Relaxed structures: InAl4PAs4

One point defect at a time was put into InAl4PAs4: P-on-In antisite; H interstitial. The perfect cell has 50 atoms. Its lattice was held, and the atoms relaxed.

A neutral P-on-In antisite in InAl4PAs4 (Imm2), 50-atom cell, relaxed in r2SCAN:
50
Lattice="-8.0869 4.0435 0 -4.0434 -8.0869 0 -6.0651 -2.0217 14.3087" pbc="T T T"
As -7.991 -6.066 1.276
As -4.139 -6.064 1.276
As -8.131 -2.025 1.278
As -4.043 -2.022 1.271
As -8.042 2.025 1.278
In -10.038 -6.085 2.91
P -6.065 -6.065 2.903
In -6.084 -2.093 2.897
In -10.179 -2.002 2.91
In -2.002 -1.95 2.897
As -6.064 -7.986 4.527
As -6.066 -4.144 4.527
As -10.109 -4.043 4.533
As -10.112 0.045 4.525
As -6.062 -0.045 4.525
Al -8.091 -8.079 5.92
Al -8.091 -4.058 5.923
Al -12.126 -4.029 5.923
Al -12.126 -0.008 5.92
Al -8.087 0 5.91
P -12.132 -6.063 7.224
P -8.094 -6.068 7.243
P -12.123 -2.019 7.243
P -8.085 -2.024 7.224
P -4.043 -2.022 7.225
Al -6.065 -6.065 8.549
Al -6.065 -2.022 8.543
Al -10.108 2.022 8.543
Al -10.116 -6.067 8.553
Al -10.101 -2.02 8.553
As -10.11 -8.09 9.958
As -14.154 -4.043 9.954
As -10.109 -4.043 9.957
As -6.063 -4.044 9.954
As -10.107 0.003 9.958
Al -8.087 -8.087 11.369
Al -8.086 -4.051 11.362
Al -12.131 -4.036 11.362
Al -12.13 0 11.369
Al -8.087 0 11.366
As -16.174 -6.065 12.785
As -12.133 -6.058 12.769
As -8.088 -6.068 12.787
As -12.129 -2.019 12.787
As -8.084 -2.029 12.769
Al -14.145 -6.061 14.189
Al -10.122 -6.062 14.187
Al -14.152 -2.022 14.199
Al -10.095 -2.025 14.187
Al -6.072 -2.026 14.189

A neutral P-on-In antisite in InAl4PAs4 (Imm2), 50-atom cell, relaxed in PBEsol:
50
Lattice="-8.0819 4.041 0 -4.0409 -8.082 0 -6.0614 -2.0205 14.2641" pbc="T T T"
As -7.97 -6.062 1.288
As -4.152 -6.061 1.288
As -8.135 -2.024 1.285
As -4.041 -2.02 1.276
As -8.028 2.024 1.285
In -10.023 -6.086 2.907
P -6.061 -6.061 2.895
In -6.085 -2.102 2.889
In -10.182 -1.996 2.907
In -1.997 -1.939 2.889
As -6.06 -7.964 4.503
As -6.063 -4.159 4.503
As -10.102 -4.041 4.516
As -6.057 -0.055 4.507
As -10.106 0.055 4.507
Al -8.086 -8.074 5.901
Al -8.085 -4.056 5.904
Al -12.12 -4.026 5.904
Al -12.119 -0.008 5.901
Al -8.082 0 5.89
P -12.125 -6.059 7.195
P -8.089 -6.065 7.218
P -12.115 -2.017 7.218
P -8.079 -2.023 7.195
P -4.041 -2.02 7.197
Al -10.111 -6.063 8.519
Al -6.061 -6.061 8.515
Al -10.094 -2.019 8.519
Al -6.062 -2.021 8.508
Al -10.102 2.021 8.508
As -10.104 -8.086 9.924
As -14.146 -4.041 9.919
As -10.102 -4.041 9.922
As -6.059 -4.041 9.919
As -10.101 0.004 9.924
Al -8.082 -8.082 11.333
Al -8.081 -4.05 11.325
Al -12.124 -4.032 11.325
Al -12.123 0 11.333
Al -8.082 0 11.33
As -16.164 -6.061 12.749
As -12.127 -6.054 12.731
As -8.078 -2.028 12.731
As -8.084 -6.065 12.752
As -12.12 -2.017 12.752
Al -10.117 -6.058 14.148
Al -10.088 -2.024 14.148
Al -14.137 -6.057 14.151
Al -14.143 -2.02 14.161
Al -6.068 -2.025 14.151

A neutral H interstitial in InAl4PAs4 (Imm2), 50-atom cell, relaxed in r2SCAN:
51
Lattice="-8.0869 4.0435 0 -4.0434 -8.0869 0 -6.0651 -2.0217 14.3087" pbc="T T T"
As -8.089 -6.081 1.277
As -4.019 -6.076 1.26
As -8.078 -2.042 1.288
As -4.045 -2.038 1.254
As -8.117 2.009 1.267
In -10.136 -6.046 2.88
In -6.041 -6.045 2.876
In -6.04 -2.052 2.903
In -10.102 -2.032 2.919
In -10.138 1.99 2.906
As -6.019 -8.085 4.517
As -6.117 0.001 4.517
As -10.109 -4.055 4.557
As -6.059 -4.056 4.563
As -10.111 -0.012 4.564
Al -8.09 -7.516 5.578
Al -8.088 -3.998 5.938
Al -12.128 -0.173 5.932
Al -12.115 -4.081 5.959
Al -8.102 -0.001 5.962
H -4.037 -1.331 6.395
P -12.126 -6.087 7.264
P -8.086 -5.97 7.309
P -12.125 -2.111 7.292
P -8.097 -2.01 7.263
P -4.044 -2.332 7.428
Al -14.086 -6.112 8.629
Al -10.126 -6.079 8.588
Al -14.137 -2.051 8.592
Al -10.103 -2.054 8.59
Al -6.135 -2.061 8.623
As -10.101 -8.107 9.974
As -14.163 -4.072 9.981
As -10.108 -4.068 9.991
As -6.067 -4.083 10.001
As -10.103 -0.045 10.003
Al -8.09 -8.115 11.39
Al -12.135 -4.061 11.385
Al -8.09 -4.076 11.397
Al -12.128 -0.02 11.4
Al -8.077 -0.025 11.39
As -16.173 -6.087 12.799
As -12.133 -6.084 12.786
As -8.082 -6.095 12.793
As -12.134 -2.044 12.795
As -8.086 -2.043 12.788
Al -14.149 -6.081 14.199
Al -10.107 -6.085 14.18
Al -14.152 -2.046 14.203
Al -10.108 -2.03 14.188
Al -6.071 -2.038 14.191

A neutral H interstitial in InAl4PAs4 (Imm2), 50-atom cell, relaxed in PBEsol:
51
Lattice="-8.0819 4.041 0 -4.0409 -8.082 0 -6.0614 -2.0205 14.2641" pbc="T T T"
As -8.084 -6.079 1.282
As -4.017 -6.072 1.267
As -8.073 -2.04 1.294
As -4.043 -2.036 1.252
As -8.112 2.008 1.275
In -10.128 -6.052 2.877
In -6.04 -6.05 2.874
In -6.033 -2.061 2.895
In -2.055 -2.057 2.897
In -10.094 -2.034 2.915
As -6.013 -8.091 4.504
As -10.1 -4.058 4.539
As -6.057 -4.061 4.549
As -10.107 -0.015 4.547
As -6.115 -0.011 4.504
Al -8.085 -7.498 5.564
Al -12.103 -4.079 5.942
Al -8.083 -3.993 5.923
Al -12.121 -0.178 5.919
Al -8.101 0.001 5.946
H -4.032 -1.357 6.307
P -12.117 -6.082 7.239
P -8.096 -2.006 7.238
P -8.081 -5.956 7.3
P -12.116 -2.115 7.272
P -4.041 -2.324 7.394
Al -14.079 -6.099 8.59
Al -10.124 -6.072 8.562
Al -10.096 -2.051 8.561
Al -6.13 -2.051 8.583
Al -14.123 -2.046 8.565
As -10.094 -8.099 9.943
As -14.155 -4.067 9.95
As -10.102 -4.062 9.961
As -6.06 -4.072 9.963
As -10.1 -0.038 9.965
Al -8.085 -8.109 11.358
Al -12.129 -4.057 11.35
Al -8.082 -4.072 11.36
Al -12.12 -0.015 11.364
Al -8.074 -0.022 11.351
As -12.127 -6.08 12.747
As -8.081 -2.04 12.749
As -16.163 -6.082 12.765
As -8.074 -6.089 12.756
As -12.128 -2.039 12.756
Al -10.101 -6.083 14.138
Al -10.102 -2.026 14.144
Al -14.14 -6.077 14.161
Al -14.142 -2.044 14.165
Al -6.068 -2.035 14.153
